Relaxed structures: Mn2CoNiSb2

Hydrostatic pressure was applied to Mn2CoNiSb2. The atoms and the lattice relaxed at each pressure.

Mn2CoNiSb2 (R3m), at 3 GPa, spin-polarized, relaxed in PBEsol (VASP):
{"group": "R3m", "cell": {"a": 4.045, "c": 19.884}, "sites": [["Co", "3a", 0, 0, 0.9999], ["Mn", "3a", 0, 0, 0.3739], ["Mn", "3a", 0, 0, 0.8762], ["Ni", "3a", 0, 0, 0.5002], ["Sb", "3a", 0, 0, 0.1238], ["Sb", "3a", 0, 0, 0.626]]}

Mn2CoNiSb2 (R3m), at 6 GPa, spin-polarized, relaxed in PBEsol (VASP):
{"group": "R3m", "cell": {"a": 4.02, "c": 19.754}, "sites": [["Co", "3a", 0, 0, 0.0001], ["Mn", "3a", 0, 0, 0.1239], ["Mn", "3a", 0, 0, 0.6261], ["Ni", "3a", 0, 0, 0.4998], ["Sb", "3a", 0, 0, 0.3741], ["Sb", "3a", 0, 0, 0.8761]]}

Mn2CoNiSb2 (R3m), at 12 GPa, spin-polarized, relaxed in PBEsol (VASP):
{"group": "R3m", "cell": {"a": 3.976, "c": 19.527}, "sites": [["Co", "3a", 0, 0, 0.0001], ["Mn", "3a", 0, 0, 0.1239], ["Mn", "3a", 0, 0, 0.626], ["Ni", "3a", 0, 0, 0.4998], ["Sb", "3a", 0, 0, 0.3741], ["Sb", "3a", 0, 0, 0.876]]}
